Relaxed structures: SrCaAu4O8

One point defect at a time was put into SrCaAu4O8: O vacancy (site 1 of 2); O vacancy (site 2 of 2). The perfect cell has 28 atoms. Its lattice was held, and the atoms relaxed.

A neutral O vacancy (site 1 of 2) in SrCaAu4O8 (I-4), 28-atom cell, relaxed in PBEsol:
27
Lattice="0 -6.079 0 -6.079 0 0 0 0 -10.0957" pbc="T T T"
Sr -6.061 -0.03 -10.082
O -4.747 -3.924 -9.614
O -1.272 -2.195 -9.613
Au -3.012 -4.546 -8.865
Au -2.971 -1.51 -8.851
O -4.749 -0.958 -8.081
O -1.27 -5.027 -7.981
Ca -0.01 -2.975 -7.628
O -4.025 -4.298 -7.139
O -2.007 -1.678 -7.102
Au -4.607 -6.049 -6.34
Au -1.549 -5.995 -6.233
O -5.251 -1.713 -5.612
O -1.091 -4.276 -5.301
Sr -3.154 -2.986 -5.137
O -4.421 -5.162 -4.559
O -1.795 -0.888 -4.503
Au -0.023 -1.512 -3.81
Au -0.1 -4.514 -3.551
O -4.31 -2.067 -3.042
Ca -3.061 -0.132 -2.481
O -0.936 -1.374 -2.065
O -4.987 -4.821 -1.989
Au -1.409 -3.213 -1.418
Au -4.473 -3.035 -1.273
O -2.113 -4.906 -0.589
O -3.883 -1.287 -0.526

A neutral O vacancy (site 2 of 2) in SrCaAu4O8 (I-4), 28-atom cell, relaxed in PBEsol:
27
Lattice="0 -6.079 0 -6.079 0 0 0 0 -10.0957" pbc="T T T"
O -4.734 -3.945 -9.609
O -1.223 -2.144 -9.63
Au -2.953 -1.488 -8.863
Au -3.01 -4.499 -8.74
O -4.734 -0.952 -8.119
O -1.266 -4.842 -7.762
Ca -6.031 -2.906 -7.711
O -4.076 -4.32 -7.063
O -2.007 -1.641 -7.115
Au -4.594 -0.045 -6.344
Au -1.475 -5.912 -6.05
O -5.223 -1.813 -5.605
Sr -3.111 -3.063 -5.069
O -4.422 -5.253 -4.579
O -1.816 -0.994 -4.474
Au -0.145 -4.707 -3.902
Au -0.042 -1.597 -3.797
O -1.855 -4.089 -3.038
O -4.338 -2.095 -3.045
Ca -3.075 -0.039 -2.52
O -5.102 -4.775 -2.087
O -0.967 -1.351 -2.055
Au -1.517 -3.108 -1.279
Au -4.517 -3.045 -1.297
O -3.879 -1.295 -0.548
O -2.088 -4.811 -0.41
Sr -6.024 -6.058 -0.029
